Relaxed structures: CuInO2

In CuInO2, one In atom in 7 was replaced by Sn or Hg. All runs used one cell of 28 atoms, in which the atoms and the lattice relaxed.

Sn substituting for In in CuInO2 (R-3m), 1 in 7, relaxed in PBEsol:
{"group": "R-3", "cell": {"a": 8.774, "c": 17.345}, "sites": [["Cu", "3b", 0, 0, 0.5], ["Cu", "18f", 0.0432, 0.228, 0.1671], ["In", "18f", 0.047, 0.2373, 0.666], ["O", "6c", 0, 0, 0.3953], ["O", "18f", 0.0448, 0.2276, 0.0612], ["O", "18f", 0.0464, 0.2376, 0.2723], ["Sn", "3a", 0, 0, 0]]}
